Relaxed structures: SnO2

Films of SnO2 were cut with (001), (100), (110) or (101) faces. Each has the bulk's composition, and bare surfaces. The in-plane lattice was held at the bulk's, and all atoms relaxed.

The (001) surface of SnO2 (P42/mnm), 9.7 Å film, relaxed in PBE:
18
Lattice="4.8274 0 0 0 4.8274 0 0 0 21.1064" pbc="T T F"
O 1.381 1.381 6.374
O 3.446 3.446 6.374
Sn 0 0 6.737
Sn 2.414 2.414 7.946
O 3.861 0.966 8.217
O 0.966 3.861 8.217
O 1.473 1.473 9.669
O 3.355 3.355 9.669
Sn 0 0 9.868
Sn 2.414 2.414 11.238
O 3.886 0.941 11.438
O 0.941 3.886 11.438
O 1.447 1.447 12.889
O 3.38 3.38 12.889
Sn 0 0 13.161
Sn 2.414 2.414 14.369
O 3.795 1.033 14.733
O 1.033 3.795 14.733

The (110) surface of SnO2 (P42/mnm), 10.2 Å film, relaxed in PBE:
18
Lattice="3.2381 0 0 0 6.827 0 0 0 22.4773" pbc="T T F"
O 0 0 6.496
O 1.619 2.151 7.637
O 1.619 4.676 7.637
Sn 1.619 0 7.685
Sn 0 3.414 7.898
O 0 0 9.152
O 0 3.414 9.919
Sn 0 0 11.239
O 1.619 1.353 11.239
Sn 1.619 3.414 11.239
O 1.619 5.474 11.239
O 0 3.414 12.558
O 0 0 13.326
Sn 0 3.414 14.579
Sn 1.619 0 14.792
O 1.619 2.151 14.84
O 1.619 4.676 14.84
O 0 0 15.982

The (101) surface of SnO2 (P42/mnm), 10.8 Å film, relaxed in PBE:
24
Lattice="4.8274 0 0 0 5.8129 0 0 0 22.7282" pbc="T T F"
O 1.526 2.808 6.469
O 0.888 5.714 6.469
Sn 2.21 1.165 7.373
Sn 0.204 4.071 7.373
O 3.915 2.347 8.065
O 3.326 5.253 8.065
O 1.49 0.991 9.281
O 0.924 3.897 9.281
Sn 4.772 2.195 10.007
Sn 2.469 5.102 10.007
O 3.931 0.495 10.835
O 3.311 3.401 10.835
O 0.897 2.106 11.893
O 1.517 5.013 11.893
Sn 0.055 0.406 12.721
Sn 2.359 3.312 12.721
O 3.338 1.61 13.447
O 3.904 4.517 13.447
O 0.912 0.254 14.664
O 1.501 3.161 14.664
Sn 2.618 1.436 15.356
Sn 4.623 4.343 15.356
O 3.939 2.7 16.259
O 3.302 5.606 16.259
